Relaxed structures: InGa2AlO6

A uniaxial stress strained InGa2AlO6 along [001]. Positive strain is tensile. Indices refer to the conventional cell of the ordered crystal (Cm). The atoms and the rest of the lattice relaxed, so that the only stress is the imposed one.

InGa2AlO6 (Cm), -2% uniaxial strain along [001], relaxed in PBE (VASP):
{"group": "Cm", "cell": {"a": 12.706, "b": 3.133, "c": 5.865, "beta": 102.42}, "sites": [["Al", "2a", 0.3448, 0, 0.692], ["Ga", "2a", 0.0823, 0, 0.7898], ["Ga", "2a", 0.4033, 0.5, 0.1997], ["In", "2a", 0.1571, 0.5, 0.3209], ["O", "2a", 0.1674, 0, 0.0857], ["O", "2a", 0.1826, 0, 0.5918], ["O", "2a", 0.3341, 0.5, 0.4546], ["O", "2a", 0.3441, 0.5, 0.8815], ["O", "2a", 0.485, 0, 0.2472], ["O", "2a", 0.4993, 0, 0.7369]]}

InGa2AlO6 (Cm), -1% uniaxial strain along [001], relaxed in PBE (VASP):
{"group": "Cm", "cell": {"a": 12.651, "b": 3.131, "c": 5.925, "beta": 102.85}, "sites": [["Al", "2a", 0.3454, 0, 0.6915], ["Ga", "2a", 0.0839, 0, 0.7912], ["Ga", "2a", 0.4012, 0.5, 0.1981], ["In", "2a", 0.1563, 0.5, 0.3214], ["O", "2a", 0.0003, 0.5, 0.7376], ["O", "2a", 0.1682, 0, 0.0877], ["O", "2a", 0.1824, 0, 0.5913], ["O", "2a", 0.3342, 0.5, 0.4547], ["O", "2a", 0.3443, 0.5, 0.8799], ["O", "2a", 0.4836, 0, 0.2467]]}

InGa2AlO6 (Cm), +1% uniaxial strain along [001], relaxed in PBE (VASP):
{"group": "Cm", "cell": {"a": 12.534, "b": 3.129, "c": 6.045, "beta": 103.62}, "sites": [["Al", "2a", 0.3462, 0, 0.6908], ["Ga", "2a", 0.087, 0, 0.794], ["Ga", "2a", 0.3972, 0.5, 0.1946], ["In", "2a", 0.1551, 0.5, 0.3221], ["O", "2a", 0.0023, 0.5, 0.7396], ["O", "2a", 0.1701, 0, 0.091], ["O", "2a", 0.182, 0, 0.5903], ["O", "2a", 0.3347, 0.5, 0.4551], ["O", "2a", 0.3445, 0.5, 0.8773], ["O", "2a", 0.481, 0, 0.2453]]}

InGa2AlO6 (Cm), +2% uniaxial strain along [001], relaxed in PBE (VASP):
{"group": "Cm", "cell": {"a": 12.473, "b": 3.127, "c": 6.105, "beta": 104.02}, "sites": [["Al", "2a", 0.3465, 0, 0.6907], ["Ga", "2a", 0.0886, 0, 0.7952], ["Ga", "2a", 0.3951, 0.5, 0.193], ["In", "2a", 0.1546, 0.5, 0.3222], ["O", "2a", 0.0033, 0.5, 0.741], ["O", "2a", 0.1713, 0, 0.0923], ["O", "2a", 0.1817, 0, 0.5895], ["O", "2a", 0.3349, 0.5, 0.4555], ["O", "2a", 0.3444, 0.5, 0.8762], ["O", "2a", 0.4796, 0, 0.2446]]}

InGa2AlO6 (Cm), +2% uniaxial strain along [001], other dimensions held, relaxed in PBE (VASP):
{"group": "Cm", "cell": {"a": 12.607, "b": 3.13, "c": 6.105, "beta": 103.51}, "sites": [["Al", "2a", 0.3466, 0, 0.6907], ["Ga", "2a", 0.0873, 0, 0.7947], ["Ga", "2a", 0.3974, 0.5, 0.1939], ["In", "2a", 0.1552, 0.5, 0.3233], ["O", "2a", 0.0025, 0.5, 0.7386], ["O", "2a", 0.1681, 0, 0.0913], ["O", "2a", 0.1822, 0, 0.5912], ["O", "2a", 0.3343, 0.5, 0.4538], ["O", "2a", 0.3455, 0.5, 0.8773], ["O", "2a", 0.4809, 0, 0.2451]]}
